Relaxed structures: MgRh2Si

In MgRh2Si, every Si atom was replaced by Al, Ga or In. Each began in the structure of MgRh2Si, and the atoms and the lattice relaxed within its symmetry.

MgRh2Si (Fm-3m), relaxed in N12 (VASP):
{"group": "Fm-3m", "cell": {"a": 5.956}, "sites": [["Mg", "4a", 0, 0, 0], ["Rh", "8c", 0.25, 0.25, 0.25], ["Si", "4b", 0, 0, 0.5]]}

MgRh2Si (Fm-3m), relaxed in LDA (GPAW):
{"group": "Fm-3m", "cell": {"a": 5.908}, "sites": [["Mg", "4a", 0, 0, 0], ["Rh", "8c", 0.25, 0.25, 0.25], ["Si", "4b", 0, 0, 0.5]]}

MgRh2Si (Fm-3m), relaxed in rSCAN (VASP):
{"group": "Fm-3m", "cell": {"a": 5.953}, "sites": [["Mg", "4a", 0, 0, 0], ["Rh", "8c", 0.25, 0.25, 0.25], ["Si", "4b", 0, 0, 0.5]]}

MgRh2Si (Fm-3m), relaxed in HSE12 (VASP):
{"group": "Fm-3m", "cell": {"a": 5.918}, "sites": [["Mg", "4a", 0, 0, 0], ["Rh", "8c", 0.25, 0.25, 0.25], ["Si", "4b", 0, 0, 0.5]]}

MgRh2Si (Fm-3m), relaxed in AM05 (SIESTA):
{"group": "Fm-3m", "cell": {"a": 5.953}, "sites": [["Mg", "4a", 0, 0, 0], ["Rh", "8c", 0.25, 0.25, 0.25], ["Si", "4b", 0, 0, 0.5]]}

MgRh2Al (Fm-3m), relaxed in N12 (VASP):
{"group": "Fm-3m", "cell": {"a": 6.034}, "sites": [["Al", "4b", 0, 0, 0.5], ["Mg", "4a", 0, 0, 0], ["Rh", "8c", 0.25, 0.25, 0.25]]}

MgRh2Al (Fm-3m), relaxed in LDA (GPAW):
{"group": "Fm-3m", "cell": {"a": 5.987}, "sites": [["Al", "4b", 0, 0, 0.5], ["Mg", "4a", 0, 0, 0], ["Rh", "8c", 0.25, 0.25, 0.25]]}

MgRh2Al (Fm-3m), relaxed in AM05 (SIESTA):
{"group": "Fm-3m", "cell": {"a": 6.048}, "sites": [["Al", "4b", 0, 0, 0.5], ["Mg", "4a", 0, 0, 0], ["Rh", "8c", 0.25, 0.25, 0.25]]}

MgRh2Ga (Fm-3m), relaxed in r2SCAN (VASP):
{"group": "Fm-3m", "cell": {"a": 6.055}, "sites": [["Ga", "4b", 0, 0, 0.5], ["Mg", "4a", 0, 0, 0], ["Rh", "8c", 0.25, 0.25, 0.25]]}

MgRh2Ga (Fm-3m), relaxed in PBEsol (VASP):
{"group": "Fm-3m", "cell": {"a": 6.039}, "sites": [["Ga", "4b", 0, 0, 0.5], ["Mg", "4a", 0, 0, 0], ["Rh", "8c", 0.25, 0.25, 0.25]]}

MgRh2Ga (Fm-3m), relaxed in N12 (VASP):
{"group": "Fm-3m", "cell": {"a": 6.046}, "sites": [["Ga", "4b", 0, 0, 0.5], ["Mg", "4a", 0, 0, 0], ["Rh", "8c", 0.25, 0.25, 0.25]]}

MgRh2Ga (Fm-3m), relaxed in LDA (GPAW):
{"group": "Fm-3m", "cell": {"a": 5.994}, "sites": [["Ga", "4b", 0, 0, 0.5], ["Mg", "4a", 0, 0, 0], ["Rh", "8c", 0.25, 0.25, 0.25]]}

MgRh2Ga (Fm-3m), relaxed in HSE06 (VASP):
{"group": "Fm-3m", "cell": {"a": 6.05}, "sites": [["Ga", "4b", 0, 0, 0.5], ["Mg", "4a", 0, 0, 0], ["Rh", "8c", 0.25, 0.25, 0.25]]}

MgRh2Ga (Fm-3m), relaxed in AM05 (SIESTA):
{"group": "Fm-3m", "cell": {"a": 6.06}, "sites": [["Ga", "4b", 0, 0, 0.5], ["Mg", "4a", 0, 0, 0], ["Rh", "8c", 0.25, 0.25, 0.25]]}

MgRh2In (Fm-3m), relaxed in N12 (VASP):
{"group": "Fm-3m", "cell": {"a": 6.279}, "sites": [["In", "4b", 0, 0, 0.5], ["Mg", "4a", 0, 0, 0], ["Rh", "8c", 0.25, 0.25, 0.25]]}

MgRh2In (Fm-3m), relaxed in LDA (GPAW):
{"group": "Fm-3m", "cell": {"a": 6.216}, "sites": [["In", "4b", 0, 0, 0.5], ["Mg", "4a", 0, 0, 0], ["Rh", "8c", 0.25, 0.25, 0.25]]}

MgRh2In (Fm-3m), relaxed in rSCAN (VASP):
{"group": "Fm-3m", "cell": {"a": 6.293}, "sites": [["In", "4b", 0, 0, 0.5], ["Mg", "4a", 0, 0, 0], ["Rh", "8c", 0.25, 0.25, 0.25]]}

MgRh2In (Fm-3m), relaxed in HSE12 (VASP):
{"group": "Fm-3m", "cell": {"a": 6.265}, "sites": [["In", "4b", 0, 0, 0.5], ["Mg", "4a", 0, 0, 0], ["Rh", "8c", 0.25, 0.25, 0.25]]}

MgRh2In (Fm-3m), relaxed in HSE06 (VASP):
{"group": "Fm-3m", "cell": {"a": 6.283}, "sites": [["In", "4b", 0, 0, 0.5], ["Mg", "4a", 0, 0, 0], ["Rh", "8c", 0.25, 0.25, 0.25]]}

MgRh2In (Fm-3m), relaxed in AM05 (SIESTA):
{"group": "Fm-3m", "cell": {"a": 6.3}, "sites": [["In", "4b", 0, 0, 0.5], ["Mg", "4a", 0, 0, 0], ["Rh", "8c", 0.25, 0.25, 0.25]]}

MgRh2Ga (Fm-3m), held on the lattice of MgRh2Si, relaxed in r2SCAN (VASP):
{"group": "Fm-3m", "cell": {"a": 5.952}, "sites": [["Ga", "4b", 0, 0, 0.5], ["Mg", "4a", 0, 0, 0], ["Rh", "8c", 0.25, 0.25, 0.25]]}

MgRh2Ga (Fm-3m), held on the lattice of MgRh2Si, relaxed in PBEsol (VASP):
{"group": "Fm-3m", "cell": {"a": 5.94}, "sites": [["Ga", "4b", 0, 0, 0.5], ["Mg", "4a", 0, 0, 0], ["Rh", "8c", 0.25, 0.25, 0.25]]}

MgRh2Ga (Fm-3m), held on the lattice of MgRh2Si, relaxed in N12 (VASP):
{"group": "Fm-3m", "cell": {"a": 5.956}, "sites": [["Ga", "4b", 0, 0, 0.5], ["Mg", "4a", 0, 0, 0], ["Rh", "8c", 0.25, 0.25, 0.25]]}

MgRh2Ga (Fm-3m), held on the lattice of MgRh2Si, relaxed in LDA (GPAW):
{"group": "Fm-3m", "cell": {"a": 5.908}, "sites": [["Ga", "4b", 0, 0, 0.5], ["Mg", "4a", 0, 0, 0], ["Rh", "8c", 0.25, 0.25, 0.25]]}

MgRh2Ga (Fm-3m), held on the lattice of MgRh2Si, relaxed in HSE06 (VASP):
{"group": "Fm-3m", "cell": {"a": 5.935}, "sites": [["Ga", "4b", 0, 0, 0.5], ["Mg", "4a", 0, 0, 0], ["Rh", "8c", 0.25, 0.25, 0.25]]}

MgRh2Ga (Fm-3m), held on the lattice of MgRh2Si, relaxed in AM05 (SIESTA):
{"group": "Fm-3m", "cell": {"a": 5.953}, "sites": [["Ga", "4b", 0, 0, 0.5], ["Mg", "4a", 0, 0, 0], ["Rh", "8c", 0.25, 0.25, 0.25]]}
